Sc2NaAgTe4 (Ima2)

Sc2NaAgTe4 was derived from ScAgSe2 (P-421m) by replacing 50% of the Ag by Li in an ordered pattern, then replacing Se by Te, then replacing Li by Na.

Method
VASP relaxed the cell in HSE06, with PBE PAW potentials (Na_pv, Sc_sv, Ag, Te_GW), a 520 eV cutoff, Gaussian smearing of 0.02 eV, 25% exact exchange screened at 0.2 1/Å, and energies, forces and stresses corrected to twice the k-points along each axis by r2SCAN's change. A copy was also relaxed with r2SCAN (VASP) and the machine-learned potential PET-MAD-S 1.6.

Computing times, on virtual CPUs of a shared Intel Xeon server
Method | k-points | One run
HSE06 (VASP) | 2×2×2 | 10 min on 16 CPUs
r2SCAN (VASP) | 4×4×4 | 5.3 min on 16 CPUs
PET-MAD-S 1.6 | n/a | under 1 s on 1 CPU
One run is the wall time to compute the 16-atom cell from scratch, at fixed geometry with those k-points, plus any analysis of its bands, orbitals and charges, which differs between methods. Semilocal runs correct the energies, forces and stresses of HSE06 (VASP) for a coarse k-mesh, and a single run's time leaves them out.

Spin-orbit coupling is left out of the properties listed below, though the crystal holds Te. The HSE06 k-mesh is coarse, which can put its gap about 0.05 eV off.

Properties
Property | Method and value
Band gap (eV) | HSE06 gives 1.34, r2SCAN gives 0.91
Formation energy (eV/atom) | HSE06 gives −1.102, r2SCAN gives −1.098, PET-MAD-S 1.6 gives −1.112
Volume per atom (Å³) | HSE06 gives 27.72, r2SCAN gives 27.87, PET-MAD-S 1.6 gives 27.84
Bulk modulus (GPa) | PET-MAD-S 1.6 gives 46

PBEsol in the program VASP disagrees on the band gap, giving 0.57 eV.

Stability
At 0 K, PET-MAD-S 1.6 finds no imaginary vibration at the zone centre.

Structure
data_Sc2NaAgTe4
_symmetry_space_group_name_H-M 'Ima2'
_symmetry_Int_Tables_number 46
_cell_length_a 10.043
_cell_length_b 10.332
_cell_length_c 8.55
_cell_angle_alpha 90
_cell_angle_beta 90
_cell_angle_gamma 90
loop_
_atom_site_label
_atom_site_fract_x
_atom_site_fract_y
_atom_site_fract_z
Sc1 0.25 0.7481 0.3857
Sc2 0.25 0.2643 0.1035
Te1 0.0532 0.7302 0.1363
Te2 0.25 0.0507 0.3405
Te3 0.25 0.4419 0.3682
Na1 0 0 0.0474
Ag1 0 0 0.482